Sn3ZrV2C5 (P63/mmc)

The starting structure is that of Zr3Al3C5 (P63/mmc), with the Zr on one of its sites replaced by V, and Al replaced by Sn.

VASP relaxed the atoms and the lattice in PBE, with PBE PAW potentials (C, V_pv, Zr_sv, Sn_d), a 520 eV cutoff, Gaussian smearing of 0.1 eV and 9×9×1 k-points along the computed cell's own vectors. The spins are collinear and spin–orbit coupling is left out, so no moment has an orbital part. An atom's moment is the part within a sphere round it, so the atoms' moments needn't add up to the cell's. In a test, a search of spin orders like the one below ended with antiparallel spins for three in four known antiferromagnets, and with parallel ones for seven in eight ferromagnets.

Computing times, on virtual CPUs of a shared Intel Xeon server
Method | k-points | Work | Runs | Total CPU time
PBE (VASP) | 9×9×1 | 1 cell of 22 atoms, relaxed | 11 | 8.1 h
A total includes any relaxation, mostly from another method's geometry, and further runs for band edges, spin states, other properties or references, whose cells and meshes can differ.

A machine-learned potential finds that the relaxed structure, once disturbed, distorts and gains about 41 meV per atom or more. The atoms moved far, or the cell changed much in shape, as it relaxed. So its bonds may not be those of the starting structure. The PBE formation energy is against the pure elements, each relaxed by the same method, and has no fitted corrections. In a test on known compounds, such values lay typically 0.05 eV per atom from measured enthalpies, and over 0.18 in one case of ten.

The crystal is hexagonal (P63/mmc). Its 22-atom cell in extended XYZ format, in Å:
22
Lattice="3.3299 0 0 -1.665 2.8838 0 0 0 37.7888" pbc="T T T"
C 0 1.923 17.513
C 0 1.923 1.381
C 0 0 34.149
C 0 0 3.64
C 0 1.923 9.447
C 1.665 0.961 20.275
C 1.665 0.961 36.408
C 0 0 22.534
C 1.665 0.961 28.342
C 0 0 15.255
V 1.665 0.961 16.487
V 0 1.923 21.302
V 1.665 0.961 2.407
V 0 1.923 35.382
Zr 0 0 18.894
Zr 0 0 0
Sn 0 0 28.342
Sn 0 1.923 13.925
Sn 1.665 0.961 23.863
Sn 1.665 0.961 32.82
Sn 0 1.923 4.969
Sn 0 0 9.447

Spin moments in μB, in the same order of atoms:
PBE: −0.03 −0.03 0.03 −0.03 0.00 0.03 0.03 0.03 0.00 −0.03 0.44 −0.44 0.44 −0.44 0.00 0.00 0.00 −0.01 0.01 0.01 −0.01 0.00

Property | Method and value
Net spin moment of the 22-atom cell | PBE gives 0.00 μB
Formation energy | PBE gives 0.449 eV/atom
Volume | PBE gives 16.49 Å³ per atom

In PBE the state given has antiparallel spins that cancel, and no gap or one of under 0.1 eV. Its spins started with sizes of 2.5 μB on V. The crystal was first relaxed from a start with parallel spins, and two other patterns of signs were then tried at that geometry. The lower lay 2 meV per atom of V below the first state, so it was relaxed in its turn and is the one given. The first had no atom with a moment of 0.1 μB or more, with a net moment of 0.00 μB for this cell. So small a difference leaves the true order open. The relaxation kept the symmetry of the atoms and their starting spins. Any distortions of under 0.02 Å were then averaged out.

As the formation energy is positive, the crystal is unstable against its elements in this method.